Magnetic moments of Li2Hf2MnF14 (C2/m)

The starting structure is that of Zr2Ag2ZnF14 (C2/m), with Zn replaced by Mn, Ag replaced by Li, and Zr replaced by Hf.

Method
VASP relaxed the atoms and the lattice in PBE+U, with PBE PAW potentials (Li_sv, F, Mn_pv, Hf_pv), a 520 eV cutoff, Gaussian smearing of 0.05 eV, U = 3.9 eV on Mn d and 4×4×3 k-points along the computed cell's own vectors. r2SCAN was run once at that geometry, with no U, from the same starting spins. The spins are collinear and spin–orbit coupling is left out, so no moment has an orbital part. An atom's moment is the part within a sphere round it, so the atoms' moments needn't add up to the cell's. In a test, such moments on V to Ni lay typically 0.2 to 0.4 μB from measured ordered moments.

Computing times, on virtual CPUs of a shared server
Method | k-points | Work | Runs | Total CPU time
PBE+U (VASP) | 4×4×3 | 1 cell of 19 atoms, relaxed | 8 | 7.6 h
r2SCAN (VASP) | 4×4×3 | 1 cell of 19 atoms, fixed geometry | 1 | 5.8 h
A total includes any relaxation, mostly from another method's geometry, and further runs for band edges, spin states, other properties or references, whose cells and meshes can differ.

A machine-learned potential finds that the relaxed structure, once disturbed, distorts and gains about 6 meV per atom or more. In a metal, r2SCAN tends to overstate moments. The PBE+U formation energy is against the pure elements, each relaxed by the same method but with no U on Mn. It includes the fitted corrections of Wang et al. (2021) that the Materials Project uses: −0.462 eV for each F and −1.668 eV for each Mn. In a test on known compounds, such values lay typically 0.05 eV per atom from measured enthalpies, and over 0.18 in one case of ten. It doesn't show whether the crystal is stable against other compounds.

Results
Net spin moment of the 19-atom cell: PBE+U gives 3.00 μB, r2SCAN gives 3.00 μB
Formation energy: PBE+U gives −3.460 eV/atom
Volume: PBE+U gives 13.58 Å³ per atom

In PBE+U the state given has parallel spins, and no gap or one of under 0.1 eV. Its spins started with sizes of 5 μB on Mn. The crystal was relaxed from a start with parallel spins. No other order was tried, so the true one is left open. The relaxation kept the symmetry of the atoms and their starting spins. Any distortions of under 0.02 Å were then averaged out.

Structure
The crystal is monoclinic, C2/m (No. 12), with a = 8.742 Å, b = 6.783 Å, c = 8.703 Å, β = 91.1°. These and the sites are of the conventional cell, and the computed one has 19 atoms.

Element | Site | Position | Spin moment in PBE+U (μB) | Spin moment in r2SCAN (μB)
Li | 4i | 0.2935, 0, 0.4547 | 0.00 | 0.00
F | 2a | 0, 0, 0 | 0.00 | 0.00
F | 8j | 0.4402, 0.1895, 0.1406 | −0.01 | 0.02
F | 4i | 0.7042, 0, 0.0892 | −0.01 | 0.02
F | 4i | 0.1127, 0, 0.3097 | 0.00 | 0.00
F | 8j | 0.1833, 0.1827, 0.6292 | −0.02 | −0.01
F | 2d | 0, 1/2, 1/2 | −0.26 | −0.24
Mn | 2b | 0, 1/2, 0 | 3.34 | 3.12
Hf | 4i | 0.0924, 0, 0.7770 | 0.00 | 0.00